Relaxed structures: Ba2YAuO6

In Ba2YAuO6, every Ba atom was replaced by Ca or Sr. Each began in the structure of Ba2YAuO6, and the atoms and the lattice relaxed within its symmetry.

Ba2YAuO6 (Fm-3m), relaxed in optPBE-vdW (VASP):
{"group": "Fm-3m", "cell": {"a": 8.47}, "sites": [["Au", "4b", 0, 0, 0.5], ["Ba", "8c", 0.25, 0.25, 0.25], ["O", "24e", 0, 0, 0.2608], ["Y", "4a", 0, 0, 0]]}

Ba2YAuO6 (Fm-3m), relaxed in LDA (VASP):
{"group": "Fm-3m", "cell": {"a": 8.263}, "sites": [["Au", "4b", 0, 0, 0.5], ["Ba", "8c", 0.25, 0.25, 0.25], ["O", "24e", 0, 0, 0.2614], ["Y", "4a", 0, 0, 0]]}

Ca2YAuO6 (Fm-3m), unstable to distortion according to a learned potential, relaxed in PBEsol (our DFT code):
{"group": "Fm-3m", "cell": {"a": 8.142}, "sites": [["Au", "4b", 0, 0, 0.5], ["Ca", "8c", 0.25, 0.25, 0.25], ["O", "24e", 0, 0, 0.2614], ["Y", "4a", 0, 0, 0]]}

Ca2YAuO6 (Fm-3m), unstable to distortion according to a learned potential, relaxed in optPBE-vdW (VASP):
{"group": "Fm-3m", "cell": {"a": 8.256}, "sites": [["Au", "4b", 0, 0, 0.5], ["Ca", "8c", 0.25, 0.25, 0.25], ["O", "24e", 0, 0, 0.2607], ["Y", "4a", 0, 0, 0]]}

Ca2YAuO6 (Fm-3m), unstable to distortion according to a learned potential, relaxed in LDA (VASP):
{"group": "Fm-3m", "cell": {"a": 8.076}, "sites": [["Au", "4b", 0, 0, 0.5], ["Ca", "8c", 0.25, 0.25, 0.25], ["O", "24e", 0, 0, 0.2611], ["Y", "4a", 0, 0, 0]]}

Sr2YAuO6 (Fm-3m), unstable to distortion according to a learned potential, relaxed in PBEsol (our DFT code):
{"group": "Fm-3m", "cell": {"a": 8.216}, "sites": [["Au", "4b", 0, 0, 0.5], ["O", "24e", 0, 0, 0.2614], ["Sr", "8c", 0.25, 0.25, 0.25], ["Y", "4a", 0, 0, 0]]}

Sr2YAuO6 (Fm-3m), unstable to distortion according to a learned potential, relaxed in optPBE-vdW (VASP):
{"group": "Fm-3m", "cell": {"a": 8.343}, "sites": [["Au", "4b", 0, 0, 0.5], ["O", "24e", 0, 0, 0.2606], ["Sr", "8c", 0.25, 0.25, 0.25], ["Y", "4a", 0, 0, 0]]}

Sr2YAuO6 (Fm-3m), unstable to distortion according to a learned potential, relaxed in LDA (VASP):
{"group": "Fm-3m", "cell": {"a": 8.15}, "sites": [["Au", "4b", 0, 0, 0.5], ["O", "24e", 0, 0, 0.2611], ["Sr", "8c", 0.25, 0.25, 0.25], ["Y", "4a", 0, 0, 0]]}

Sr2YAuO6 (Fm-3m), held on the lattice of Ba2YAuO6, relaxed in r2SCAN (our DFT code):
{"group": "Fm-3m", "cell": {"a": 8.388}, "sites": [["Au", "4b", 0, 0, 0.5], ["O", "24e", 0, 0, 0.2624], ["Sr", "8c", 0.25, 0.25, 0.25], ["Y", "4a", 0, 0, 0]]}

Sr2YAuO6 (Fm-3m), held on the lattice of Ba2YAuO6, relaxed in PBEsol (our DFT code):
{"group": "Fm-3m", "cell": {"a": 8.331}, "sites": [["Au", "4b", 0, 0, 0.5], ["O", "24e", 0, 0, 0.2619], ["Sr", "8c", 0.25, 0.25, 0.25], ["Y", "4a", 0, 0, 0]]}

Sr2YAuO6 (Fm-3m), held on the lattice of Ba2YAuO6, relaxed in optPBE-vdW (VASP):
{"group": "Fm-3m", "cell": {"a": 8.47}, "sites": [["Au", "4b", 0, 0, 0.5], ["O", "24e", 0, 0, 0.261], ["Sr", "8c", 0.25, 0.25, 0.25], ["Y", "4a", 0, 0, 0]]}

Sr2YAuO6 (Fm-3m), held on the lattice of Ba2YAuO6, relaxed in LDA (VASP):
{"group": "Fm-3m", "cell": {"a": 8.263}, "sites": [["Au", "4b", 0, 0, 0.5], ["O", "24e", 0, 0, 0.2616], ["Sr", "8c", 0.25, 0.25, 0.25], ["Y", "4a", 0, 0, 0]]}
